Relaxed structures: HfMnIrRh

One point defect at a time was put into HfMnIrRh: Rh-on-Mn antisite; Mn-on-Rh antisite; Hf-on-Rh antisite. The perfect cell has 32 atoms. Its lattice was held, and the atoms relaxed.

HfMnIrRh (F-43m), spin-polarized, relaxed in PBEsol:
{"group": "F-43m", "cell": {"a": 6.262}, "sites": [["Hf", "4a", 0, 0, 0], ["Ir", "4c", 0.25, 0.25, 0.25], ["Mn", "4b", 0, 0, 0.5], ["Rh", "4d", 0.25, 0.25, 0.75]]}

A neutral Rh-on-Mn antisite in HfMnIrRh (F-43m), 32-atom cell, spin-polarized, relaxed in PBEsol:
{"group": "F-43m", "cell": {"a": 12.525}, "sites": [["Hf", "4a", 0, 0, 0], ["Hf", "4b", 0, 0, 0.5], ["Hf", "24g", 0.0062, 0.25, 0.75], ["Ir", "16e", 0.122, 0.122, 0.878], ["Ir", "16e", 0.1265, 0.1265, 0.3735], ["Mn", "4c", 0.25, 0.25, 0.25], ["Mn", "24f", 0, 0, 0.2497], ["Rh", "4d", 0.25, 0.25, 0.75], ["Rh", "16e", 0.1206, 0.1206, 0.6206], ["Rh", "16e", 0.126, 0.126, 0.126]]}

A neutral Rh-on-Mn antisite in HfMnIrRh (F-43m), 32-atom cell, spin-polarized, relaxed in r2SCAN:
{"group": "F-43m", "cell": {"a": 12.641}, "sites": [["Hf", "4a", 0, 0, 0], ["Hf", "4b", 0, 0, 0.5], ["Hf", "24g", 0.0041, 0.25, 0.75], ["Ir", "16e", 0.1232, 0.1232, 0.8768], ["Ir", "16e", 0.1257, 0.1257, 0.3743], ["Mn", "4c", 0.25, 0.25, 0.25], ["Mn", "24f", 0, 0, 0.2498], ["Rh", "4d", 0.25, 0.25, 0.75], ["Rh", "16e", 0.1223, 0.1223, 0.6223], ["Rh", "16e", 0.1254, 0.1254, 0.1254]]}

A neutral Mn-on-Rh antisite in HfMnIrRh (F-43m), 32-atom cell, spin-polarized, relaxed in PBEsol:
{"group": "F-43m", "cell": {"a": 12.525}, "sites": [["Hf", "16e", 0.1247, 0.1247, 0.1247], ["Hf", "16e", 0.1264, 0.1264, 0.6264], ["Ir", "4a", 0, 0, 0], ["Ir", "4b", 0, 0, 0.5], ["Ir", "24g", 0.0001, 0.25, 0.25], ["Mn", "4d", 0.25, 0.25, 0.75], ["Mn", "16e", 0.1248, 0.1248, 0.3752], ["Mn", "16e", 0.1276, 0.1276, 0.8724], ["Rh", "4c", 0.25, 0.25, 0.25], ["Rh", "24f", 0, 0, 0.2498]]}

A neutral Mn-on-Rh antisite in HfMnIrRh (F-43m), 32-atom cell, spin-polarized, relaxed in r2SCAN:
{"group": "F-43m", "cell": {"a": 12.641}, "sites": [["Hf", "16e", 0.1226, 0.1226, 0.6226], ["Hf", "16e", 0.1254, 0.1254, 0.1254], ["Ir", "4a", 0, 0, 0], ["Ir", "4b", 0, 0, 0.5], ["Ir", "24g", 0.0032, 0.25, 0.75], ["Mn", "4d", 0.25, 0.25, 0.75], ["Mn", "16e", 0.1237, 0.1237, 0.8763], ["Mn", "16e", 0.1261, 0.1261, 0.3739], ["Rh", "4c", 0.25, 0.25, 0.25], ["Rh", "24f", 0, 0, 0.2498]]}

A neutral Hf-on-Rh antisite in HfMnIrRh (F-43m), 32-atom cell, spin-polarized, relaxed in PBEsol:
{"group": "F-43m", "cell": {"a": 12.525}, "sites": [["Hf", "4d", 0.25, 0.25, 0.75], ["Hf", "16e", 0.1211, 0.1211, 0.6211], ["Hf", "16e", 0.1249, 0.1249, 0.1249], ["Ir", "4a", 0, 0, 0], ["Ir", "4b", 0, 0, 0.5], ["Ir", "24g", 0.0004, 0.25, 0.75], ["Mn", "16e", 0.126, 0.126, 0.874], ["Mn", "16e", 0.1263, 0.1263, 0.3737], ["Rh", "4c", 0.25, 0.25, 0.25], ["Rh", "24f", 0, 0, 0.2486]]}

A neutral Hf-on-Rh antisite in HfMnIrRh (F-43m), 32-atom cell, spin-polarized, relaxed in r2SCAN:
{"group": "F-43m", "cell": {"a": 12.641}, "sites": [["Hf", "4d", 0.25, 0.25, 0.75], ["Hf", "16e", 0.1213, 0.1213, 0.6213], ["Hf", "16e", 0.1253, 0.1253, 0.1253], ["Ir", "4a", 0, 0, 0], ["Ir", "4b", 0, 0, 0.5], ["Ir", "24g", 0.0006, 0.25, 0.75], ["Mn", "16e", 0.1244, 0.1244, 0.8756], ["Mn", "16e", 0.1265, 0.1265, 0.3735], ["Rh", "4c", 0.25, 0.25, 0.25], ["Rh", "24f", 0, 0, 0.2493]]}
